Relaxed structures: Zr2TiNb2N5

Films of Zr2TiNb2N5 with (110) faces were cut to different thicknesses. Each has the bulk's composition, and bare surfaces. The in-plane lattice was held at the bulk's, and all atoms relaxed.

The (110) surface of Zr2TiNb2N5 (I4mm), 4.4 Å film, relaxed in r2SCAN:
20
Lattice="4.4501 0 0 -2.2251 11.1961 0 0 0 15.2116" pbc="T T F"
N 2.225 4.484 6.379
N 2.225 9 6.362
N 2.225 0.005 6.456
Zr 2.225 2.219 6.496
Zr 2.225 6.731 6.471
N 0 2.152 6.582
Nb 0 4.472 6.648
N 0 6.75 6.605
Nb 0 9.067 6.675
Ti 2.225 11.098 6.679
Nb 2.225 9.067 8.536
Ti 0 11.098 8.533
N 2.225 2.152 8.63
Nb 2.225 4.472 8.564
N 2.225 6.75 8.606
Zr 0 2.219 8.716
Zr 0 6.731 8.74
N 0 0.005 8.756
N 0 4.484 8.833
N 0 9 8.85

The (110) surface of Zr2TiNb2N5 (I4mm), 4.4 Å film, relaxed in PBEsol:
20
Lattice="4.426 0 0 -2.213 11.056 0 0 0 15.2116" pbc="T T F"
N 2.213 4.428 6.39
N 2.213 8.911 6.404
N 0 2.131 6.549
Zr 2.213 2.188 6.507
Zr 2.213 6.652 6.48
N 0 11.045 6.484
N 0 6.651 6.586
Nb 0 4.409 6.653
Nb 0 8.924 6.659
Ti 2.213 10.999 6.669
Ti 0 10.999 8.543
Nb 2.213 4.409 8.559
N 2.213 6.651 8.625
Nb 2.213 8.924 8.553
N 2.213 2.131 8.663
Zr 0 2.188 8.705
Zr 0 6.652 8.732
N 2.213 11.045 8.727
N 0 4.428 8.821
N 0 8.911 8.808

The (110) surface of Zr2TiNb2N5 (I4mm), 6.6 Å film, relaxed in r2SCAN:
30
Lattice="4.4501 0 0 -2.2251 11.1961 0 0 0 17.4233" pbc="T T F"
N 2.225 4.472 6.339
N 0 2.186 6.393
N 0 6.741 6.383
N 2.225 9.028 6.392
N 0 11.177 6.491
Zr 2.225 2.207 6.565
Zr 2.225 6.722 6.559
Nb 0 4.465 6.695
Nb 0 9.081 6.712
Ti 2.225 11.108 6.729
N 0 0.032 8.712
N 2.225 2.149 8.712
Zr 0 2.235 8.712
N 0 4.469 8.712
Nb 2.225 4.489 8.712
Zr 0 6.696 8.712
N 2.225 6.777 8.712
N 0 8.956 8.712
Nb 2.225 9.047 8.712
Ti 0 11.107 8.712
Nb 0 4.465 10.728
Nb 0 9.081 10.711
Ti 2.225 11.108 10.694
Zr 2.225 2.207 10.858
Zr 2.225 6.722 10.864
N 0 11.177 10.932
N 0 2.186 11.031
N 0 6.741 11.04
N 2.225 9.028 11.032
N 2.225 4.472 11.084

The (110) surface of Zr2TiNb2N5 (I4mm), 6.6 Å film, relaxed in PBEsol:
30
Lattice="4.426 0 0 -2.213 11.056 0 0 0 17.4233" pbc="T T F"
N 0 2.158 6.393
N 2.213 4.421 6.367
N 0 6.648 6.377
N 2.213 8.924 6.408
N 0 11.025 6.506
Zr 2.213 2.175 6.58
Zr 2.213 6.651 6.573
Nb 0 4.405 6.698
Nb 0 8.93 6.715
Ti 2.213 10.991 6.735
N 0 0.01 8.712
N 2.213 2.113 8.712
Zr 0 2.215 8.712
N 0 4.446 8.712
Nb 2.213 4.406 8.712
N 2.213 6.649 8.712
Zr 0 6.656 8.712
N 0 8.899 8.712
Nb 2.213 8.905 8.712
Ti 0 10.995 8.712
Nb 0 4.405 10.725
Nb 0 8.93 10.708
Ti 2.213 10.991 10.689
Zr 2.213 2.175 10.844
Zr 2.213 6.651 10.851
N 0 11.025 10.917
N 0 2.158 11.03
N 0 6.648 11.047
N 2.213 8.924 11.016
N 2.213 4.421 11.056

The (110) surface of Zr2TiNb2N5 (I4mm), 8.8 Å film, relaxed in r2SCAN:
40
Lattice="4.4501 0 0 -2.2251 11.1961 0 0 0 19.6349" pbc="T T F"
N 2.225 4.483 6.206
N 2.225 9.023 6.316
N 0 2.164 6.434
N 0 6.757 6.369
Zr 2.225 2.238 6.527
Zr 2.225 6.724 6.484
Nb 0 4.509 6.64
N 0 11.151 6.572
Nb 0 9.028 6.681
Ti 2.225 11.073 6.734
Nb 2.225 4.466 8.528
N 2.225 6.752 8.647
Nb 2.225 9.048 8.592
N 0 0.025 8.733
N 2.225 2.155 8.661
Zr 0 2.273 8.72
Zr 0 6.698 8.692
N 0 4.492 8.806
N 0 8.992 8.783
Ti 0 11.103 8.781
N 2.225 4.492 10.829
N 2.225 0.025 10.902
Zr 2.225 2.273 10.915
Zr 2.225 6.698 10.943
N 2.225 8.992 10.852
Ti 2.225 11.103 10.854
N 0 2.155 10.974
N 0 6.752 10.988
Nb 0 9.048 11.043
Nb 0 4.466 11.107
Ti 0 11.073 12.901
Nb 2.225 4.509 12.995
Nb 2.225 9.028 12.954
Zr 0 2.238 13.108
N 2.225 11.151 13.062
N 2.225 2.164 13.201
Zr 0 6.724 13.151
N 2.225 6.757 13.266
N 0 9.023 13.318
N 0 4.483 13.429

The (110) surface of Zr2TiNb2N5 (I4mm), 8.8 Å film, relaxed in PBEsol:
40
Lattice="4.426 0 0 -2.213 11.056 0 0 0 19.6349" pbc="T T F"
N 2.213 4.425 6.28
N 0 2.136 6.44
N 0 6.658 6.386
N 2.213 8.93 6.357
Zr 2.213 6.655 6.512
Zr 2.213 2.191 6.551
N 0 11.017 6.584
Nb 0 4.437 6.659
Nb 0 8.909 6.701
Ti 2.213 10.973 6.739
Nb 2.213 4.411 8.574
Nb 2.213 8.909 8.625
N 0 0.007 8.728
N 2.213 2.131 8.665
Zr 0 2.232 8.736
Zr 0 6.638 8.704
N 2.213 6.652 8.66
N 0 4.441 8.789
N 0 8.89 8.787
Ti 0 10.975 8.783
N 2.213 4.441 10.846
N 2.213 8.89 10.848
N 2.213 0.007 10.907
Zr 2.213 2.232 10.899
Zr 2.213 6.638 10.931
Ti 2.213 10.975 10.852
N 0 2.131 10.97
N 0 6.652 10.975
Nb 0 8.909 11.01
Nb 0 4.411 11.061
Nb 2.213 8.909 12.933
Ti 0 10.973 12.896
Nb 2.213 4.437 12.976
Zr 0 2.191 13.084
Zr 0 6.655 13.123
N 2.213 11.017 13.051
N 2.213 2.136 13.195
N 2.213 6.658 13.249
N 0 8.93 13.278
N 0 4.425 13.355
